Monoclinic SnGeTa2O6 from first principles

SnGeTa2O6 was modelled from SnTaO3 (C2) by replacing 50% of the Sn by Ge in an ordered pattern.

How was it computed?
We optimised the atoms and lattice with plane-wave r2SCAN in VASP, keeping the symmetry. For comparison we relaxed it with the machine-learned potential MACE-MPA-0.

Computing times, on virtual CPUs of a shared AMD EPYC server
Method | k-points | One run
r2SCAN (VASP) | 5×5×4 | not given
r2SCAN (GPAW) | 5×5×4 | 21 min on 8 CPUs
LAK (VASP) | 5×5×4 | not given
mBEEF (VASP) | 5×5×4 | not given
HSE06 (VASP) | 3×3×2 | not given
MACE-MPA-0 | n/a | under 1 s on 1 CPU
One run is the wall time to compute the 10-atom cell from scratch, at fixed geometry with those k-points, plus any analysis of its bands, orbitals and charges, which differs between methods.

What does the calculation predict?
Formation energy (eV/atom): r2SCAN gives −2.290, MACE-MPA-0 gives −2.249
Volume per atom (Å³): r2SCAN gives 16.19, MACE-MPA-0 gives 17.11

It has no band gap in r2SCAN.

What is known of its stability?
At 0 K, PBEsol in the program VASP finds it unstable, with imaginary vibration at the zone centre (down to 52i cm⁻¹).

Where are the atoms?
data_SnGeTa2O6
_symmetry_space_group_name_H-M 'C2'
_symmetry_Int_Tables_number 5
_cell_length_a 5.271
_cell_length_b 9.162
_cell_length_c 6.972
_cell_angle_alpha 90
_cell_angle_beta 105.97
_cell_angle_gamma 90
loop_
_atom_site_label
_atom_site_fract_x
_atom_site_fract_y
_atom_site_fract_z
O1 0.052 0.3231 0.3344
O2 0.1335 0.021 0.3219
O3 0.1413 0.6217 0.3334
Ge1 0 0.0098 0
Sn1 0 0.3358 0
Ta1 0 0.1559 0.5
Ta2 0 0.4953 0.5

Ta has 6 O at 1.93 to 2.02 Å.